Relaxed structures: EuLaI4

In EuLaI4, one Eu atom in 4 was replaced by Ti, Sr or Hf. All runs used one cell of 24 atoms, in which the atoms and the lattice relaxed.

EuLaI4 (C2/c), spin-polarized, relaxed in PBEsol:
{"group": "C2/c", "cell": {"a": 10.045, "b": 14.482, "c": 7.449, "beta": 125.76}, "sites": [["Eu", "4e", 0, 0.3671, 0.75], ["I", "8f", 0.1225, 0.1798, 0.0876], ["I", "8f", 0.1914, 0.4378, 0.2598], ["La", "4e", 0, 0.0007, 0.25]]}

EuLaI4 (C2/c), spin-polarized, relaxed in r2SCAN:
{"group": "C2/c", "cell": {"a": 10.3, "b": 14.929, "c": 7.518, "beta": 125.14}, "sites": [["Eu", "4e", 0, 0.3654, 0.75], ["I", "8f", 0.1248, 0.179, 0.0899], ["I", "8f", 0.1923, 0.4385, 0.2587], ["La", "4e", 0, 0.0008, 0.25]]}

Ti substituting for Eu in EuLaI4 (C2/c), 1 in 4, spin-polarized, relaxed in PBEsol:
24
Lattice="-0.7576 -7.2823 -5.9063 -0.7576 7.2823 -5.9063 10.0043 0 -0.2202" pbc="T T T"
La 7.428 -0.058 -10.529
I 0.5 -1.074 -10.439
I 4.351 -1.074 -10.398
I 5.296 2.557 -9.664
I 7.255 -2.644 -8.441
I 8.41 0.928 -7.662
La 5.279 -0.022 -7.561
I 2.175 0.897 -7.596
Eu 5.271 5.311 -7.521
Eu 0.338 -1.971 -7.41
I 8.359 4.638 -6.711
I 3.4 -2.615 -6.506
I 5.081 2.576 -5.529
I 0.313 -4.725 -5.267
I 6.318 -0.894 -4.623
Eu 8.186 1.973 -4.622
Ti 3.183 -4.717 -4.512
La 3.183 0.042 -4.512
I 0.049 -0.894 -4.401
I 1.286 2.576 -3.496
I 2.967 -2.615 -2.518
I 7.961 0.928 -1.583
La 1.087 -0.022 -1.464
I 4.192 0.897 -1.428

Ti substituting for Eu in EuLaI4 (C2/c), 1 in 4, spin-polarized, relaxed in r2SCAN:
24
Lattice="-0.8289 -7.5209 -6.0213 -0.8289 7.5209 -6.0213 10.2496 0 -0.1354" pbc="T T T"
La 7.518 -0.05 -10.656
I 0.39 -1.108 -10.628
I 4.396 -1.108 -10.548
I 5.354 2.63 -9.785
I 7.371 -2.712 -8.523
La 5.335 -0.015 -7.651
I 2.17 0.908 -7.677
I 8.523 0.95 -7.722
Eu 5.331 5.46 -7.61
Eu 0.284 -2.061 -7.545
I 8.494 4.809 -6.767
I 3.418 -2.681 -6.616
I 5.165 2.641 -5.57
I 0.261 -4.891 -5.37
I 6.413 -0.917 -4.652
Ti 3.222 -4.843 -4.567
La 3.222 0.04 -4.567
Eu 8.347 2.065 -4.634
I 0.031 -0.917 -4.482
I 1.279 2.641 -3.564
I 3.026 -2.681 -2.517
La 1.109 -0.015 -1.482
I 4.274 0.908 -1.456
I 8.17 0.95 -1.547

Sr substituting for Eu in EuLaI4 (C2/c), 1 in 4, spin-polarized, relaxed in PBEsol:
24
Lattice="-0.7961 -7.2596 -6.0455 -0.7961 7.2596 -6.0455 10.0603 0 -0.1671" pbc="T T T"
I 0.483 -0.912 -10.679
La 7.41 0.005 -10.726
I 4.276 -0.912 -10.605
I 5.52 2.613 -9.683
I 7.217 -2.613 -8.679
I 8.444 0.894 -7.774
La 5.301 -0.013 -7.654
Eu 5.298 5.336 -7.653
Eu 0.257 -1.924 -7.586
I 2.153 0.903 -7.532
I 3.37 -2.591 -6.669
I 8.398 4.647 -6.727
I 0.035 -4.647 -5.556
I 5.101 2.603 -5.608
I 6.318 -0.909 -4.707
Eu 8.206 1.922 -4.68
Sr 3.176 -5.296 -4.597
La 3.176 0.008 -4.597
I 0.033 -0.909 -4.487
I 1.25 2.603 -3.585
I 2.981 -2.591 -2.525
I 4.198 0.903 -1.661
I 7.967 0.894 -1.587
La 1.05 -0.013 -1.539

Sr substituting for Eu in EuLaI4 (C2/c), 1 in 4, spin-polarized, relaxed in r2SCAN:
24
Lattice="-0.8799 -7.4801 -6.1489 -0.8799 7.4801 -6.1489 10.313 0 -0.0638" pbc="T T T"
I 0.373 -0.924 -10.829
La 7.484 0.007 -10.816
I 4.282 -0.924 -10.74
I 5.534 2.678 -9.802
I 7.318 -2.68 -8.724
I 8.559 0.911 -7.798
Eu 0.182 -2.015 -7.698
La 5.35 -0.013 -7.723
Eu 5.353 5.465 -7.722
I 2.139 0.919 -7.642
I 8.53 4.8 -6.76
I 3.37 -2.663 -6.744
I 0.001 -4.802 -5.618
I 5.184 2.672 -5.63
I 6.415 -0.923 -4.708
Eu 8.364 2.012 -4.667
Sr 3.207 -5.435 -4.636
I 0 -0.923 -4.563
La 3.207 0.013 -4.636
I 1.231 2.672 -3.641
I 3.045 -2.663 -2.527
I 4.276 0.919 -1.629
La 1.065 -0.013 -1.548
I 8.169 0.911 -1.537

Hf substituting for Eu in EuLaI4 (C2/c), 1 in 4, spin-polarized, relaxed in PBEsol:
24
Lattice="-0.6363 -7.842 -5.9585 -0.6363 7.842 -5.9585 9.8641 0 -0.407" pbc="T T T"
La 7.518 -0.088 -10.783
I 0.691 -1.499 -10.656
Hf 2.586 0.708 -10.58
I 4.48 -1.499 -10.504
I 5.074 2.237 -10.159
I 7.475 -2.452 -8.507
I 8.25 1.359 -7.973
La 5.218 0.039 -7.772
I 2.272 1.412 -7.738
Eu 0.474 -1.152 -7.573
I 8.197 5.39 -7.101
I 3.247 -2.395 -6.783
I 5.22 2.525 -5.517
I 0.733 -5.605 -5.043
I 6.275 -1.158 -4.829
Eu 8.154 1.487 -4.825
La 3.222 0.063 -4.621
I 0.169 -1.158 -4.414
I 1.223 2.525 -3.726
I 3.197 -2.395 -2.46
Eu 5.97 -1.152 -1.67
I 8.057 1.359 -1.677
La 1.226 0.039 -1.471
I 4.172 1.412 -1.505
